Relaxed structures: K2TlAsCl6

In K2TlAsCl6, every Cl atom was replaced by F, Br or I. Each began in the structure of K2TlAsCl6, and the atoms and the lattice relaxed within its symmetry.

K2TlAsCl6 (R3), relaxed in r2SCAN+D4 (our DFT code):
{"group": "R3", "cell": {"a": 7.549, "c": 18.78}, "sites": [["As", "3a", 0, 0, 0.2975], ["Cl", "9b", 0.0364, 0.7549, 0.3771], ["Cl", "9b", 0.0836, 0.3657, 0.8905], ["K", "3a", 0, 0, 0.0027], ["K", "3a", 0, 0, 0.5135], ["Tl", "3a", 0, 0, 0.7903]]}

K2TlAsCl6 (R3), relaxed in MS-PBEl (VASP):
{"group": "R3", "cell": {"a": 7.689, "c": 19.775}, "sites": [["As", "3a", 0, 0, 0.7024], ["Cl", "9b", 0.0414, 0.4254, 0.4389], ["Cl", "9b", 0.0901, 0.708, 0.2904], ["K", "3a", 0, 0, 0.4912], ["K", "3a", 0, 0, 0.9983], ["Tl", "3a", 0, 0, 0.2131]]}

K2TlAsCl6 (R3), relaxed in LDA (SIESTA):
{"group": "R3", "cell": {"a": 7.419, "c": 18.272}, "sites": [["As", "3a", 0, 0, 0.2967], ["Cl", "9b", 0.0309, 0.7488, 0.3798], ["Cl", "9b", 0.0786, 0.3586, 0.8889], ["K", "3a", 0, 0, 0.0015], ["K", "3a", 0, 0, 0.5137], ["Tl", "3a", 0, 0, 0.7888]]}

K2TlAsF6 (R3), relaxed in PBEsol (our DFT code) (doubtful: two programs disagree under PBEsol):
{"group": "R3", "cell": {"a": 6.536, "c": 15.221}, "sites": [["As", "3a", 0, 0, 0.2893], ["F", "9b", 0.0125, 0.3925, 0.5623], ["F", "9b", 0.0236, 0.788, 0.3658], ["K", "3a", 0, 0, 0.0163], ["K", "3a", 0, 0, 0.5275], ["Tl", "3a", 0, 0, 0.7898]]}

K2TlAsF6 (R3), relaxed in MS-PBEl (VASP):
{"group": "R3", "cell": {"a": 6.686, "c": 15.783}, "sites": [["As", "3a", 0, 0, 0.29], ["F", "9b", 0.0091, 0.3942, 0.562], ["F", "9b", 0.0269, 0.7925, 0.3637], ["K", "3a", 0, 0, 0.0172], ["K", "3a", 0, 0, 0.529], ["Tl", "3a", 0, 0, 0.7937]]}

K2TlAsF6 (R3), relaxed in LDA (SIESTA):
{"group": "R3", "cell": {"a": 6.388, "c": 14.679}, "sites": [["As", "3a", 0, 0, 0.2873], ["F", "9b", 0.0046, 0.3889, 0.5613], ["F", "9b", 0.0169, 0.7743, 0.3722], ["K", "3a", 0, 0, 0.0154], ["K", "3a", 0, 0, 0.5237], ["Tl", "3a", 0, 0, 0.7799]]}

K2TlAsBr6 (R3), relaxed in PBEsol (our DFT code):
{"group": "R3", "cell": {"a": 7.83, "c": 19.793}, "sites": [["As", "3a", 0, 0, 0.298], ["Br", "9b", 0.0407, 0.6179, 0.0444], ["Br", "9b", 0.0884, 0.361, 0.8897], ["K", "3a", 0, 0, 0.0027], ["K", "3a", 0, 0, 0.5113], ["Tl", "3a", 0, 0, 0.7929]]}

K2TlAsBr6 (R3), relaxed in MS-PBEl (VASP):
{"group": "R3", "cell": {"a": 8.065, "c": 20.648}, "sites": [["As", "3a", 0, 0, 0.2979], ["Br", "9b", 0.0435, 0.6188, 0.0434], ["Br", "9b", 0.0927, 0.369, 0.8926], ["K", "3a", 0, 0, 0.0022], ["K", "3a", 0, 0, 0.5096], ["Tl", "3a", 0, 0, 0.7894]]}

K2TlAsBr6 (R3), relaxed in LDA (SIESTA):
{"group": "R3", "cell": {"a": 7.794, "c": 18.889}, "sites": [["As", "3a", 0, 0, 0.297], ["Br", "9b", 0.0343, 0.7468, 0.3813], ["Br", "9b", 0.0812, 0.3584, 0.8862], ["K", "3a", 0, 0, 0.0018], ["K", "3a", 0, 0, 0.5163], ["Tl", "3a", 0, 0, 0.7895]]}

K2TlAsI6 (R3), relaxed in PBEsol (our DFT code):
{"group": "R3", "cell": {"a": 8.385, "c": 20.753}, "sites": [["As", "3a", 0, 0, 0.2982], ["I", "9b", 0.0361, 0.6151, 0.046], ["I", "9b", 0.0897, 0.3597, 0.8868], ["K", "3a", 0, 0, 0.0028], ["K", "3a", 0, 0, 0.5139], ["Tl", "3a", 0, 0, 0.7938]]}

K2TlAsI6 (R3), relaxed in r2SCAN+D4 (our DFT code):
{"group": "R3", "cell": {"a": 8.478, "c": 20.886}, "sites": [["As", "3a", 0, 0, 0.2986], ["I", "9b", 0.0387, 0.6231, 0.0464], ["I", "9b", 0.085, 0.3628, 0.8871], ["K", "3a", 0, 0, 0.0008], ["K", "3a", 0, 0, 0.5139], ["Tl", "3a", 0, 0, 0.7931]]}

K2TlAsI6 (R3), relaxed in MS-PBEl (VASP):
{"group": "R3", "cell": {"a": 8.617, "c": 21.895}, "sites": [["As", "3a", 0, 0, 0.2985], ["I", "9b", 0.0378, 0.6116, 0.0438], ["I", "9b", 0.094, 0.3644, 0.8905], ["K", "3a", 0, 0, 0.0026], ["K", "3a", 0, 0, 0.5104], ["Tl", "3a", 0, 0, 0.7925]]}

K2TlAsI6 (R3), relaxed in LDA (SIESTA):
{"group": "R3", "cell": {"a": 8.365, "c": 19.775}, "sites": [["As", "3a", 0, 0, 0.2977], ["I", "9b", 0.0337, 0.7432, 0.3835], ["I", "9b", 0.0824, 0.3597, 0.8829], ["K", "3a", 0, 0, 0.5207], ["K", "3a", 0, 0, 0.9997], ["Tl", "3a", 0, 0, 0.7896]]}

K2TlAsBr6 (R3), held on the lattice of K2TlAsCl6, relaxed in r2SCAN (our DFT code):
{"group": "R3", "cell": {"a": 7.555, "c": 19.118}, "sites": [["As", "3a", 0, 0, 0.7019], ["Br", "9b", 0.0273, 0.4145, 0.4463], ["Br", "9b", 0.0778, 0.7084, 0.2872], ["K", "3a", 0, 0, 0.4857], ["K", "3a", 0, 0, 0.9986], ["Tl", "3a", 0, 0, 0.2066]]}

K2TlAsBr6 (R3), held on the lattice of K2TlAsCl6, relaxed in PBEsol (our DFT code):
{"group": "R3", "cell": {"a": 7.463, "c": 19.035}, "sites": [["As", "3a", 0, 0, 0.2979], ["Br", "9b", 0.0335, 0.6199, 0.0459], ["Br", "9b", 0.0825, 0.3575, 0.8868], ["K", "3a", 0, 0, 0.003], ["K", "3a", 0, 0, 0.514], ["Tl", "3a", 0, 0, 0.7939]]}

K2TlAsBr6 (R3), held on the lattice of K2TlAsCl6, relaxed in MS-PBEl (VASP):
{"group": "R3", "cell": {"a": 7.692, "c": 19.763}, "sites": [["As", "3a", 0, 0, 0.2975], ["Br", "9b", 0.0335, 0.6115, 0.0433], ["Br", "9b", 0.0878, 0.3601, 0.8884], ["K", "3a", 0, 0, 0.0067], ["K", "3a", 0, 0, 0.5136], ["Tl", "3a", 0, 0, 0.7942]]}

K2TlAsBr6 (R3), held on the lattice of K2TlAsCl6, relaxed in LDA (SIESTA):
{"group": "R3", "cell": {"a": 7.422, "c": 18.25}, "sites": [["As", "3a", 0, 0, 0.7008], ["Br", "9b", 0.0259, 0.4156, 0.4516], ["Br", "9b", 0.0606, 0.6714, 0.2787], ["K", "3a", 0, 0, 0.01], ["K", "3a", 0, 0, 0.4742], ["Tl", "3a", 0, 0, 0.2171]]}
